Relaxed structures: CoSbS

Hydrostatic pressure was applied to CoSbS. The atoms and the lattice relaxed at each pressure.

CoSbS (Pmn21), at 2.5 GPa, relaxed in PBEsol (GPAW):
{"group": "Pmn2_1", "cell": {"a": 3.559, "b": 4.758, "c": 5.724}, "sites": [["Co", "2a", 0, 0.286, 0.9992], ["S", "2a", 0, 0.4609, 0.6373], ["Sb", "2a", 0, 0.0351, 0.3712]]}

CoSbS (Pmn21), at 5 GPa, relaxed in PBEsol (GPAW):
{"group": "Pmn2_1", "cell": {"a": 3.537, "b": 4.731, "c": 5.697}, "sites": [["Co", "2a", 0, 0.2868, 0.9992], ["S", "2a", 0, 0.461, 0.6375], ["Sb", "2a", 0, 0.0353, 0.371]]}

CoSbS (Pmn21), at 7.5 GPa, relaxed in PBEsol (GPAW):
{"group": "Pmn2_1", "cell": {"a": 3.517, "b": 4.705, "c": 5.671}, "sites": [["Co", "2a", 0, 0.2874, 0.9992], ["S", "2a", 0, 0.461, 0.6377], ["Sb", "2a", 0, 0.0356, 0.3708]]}
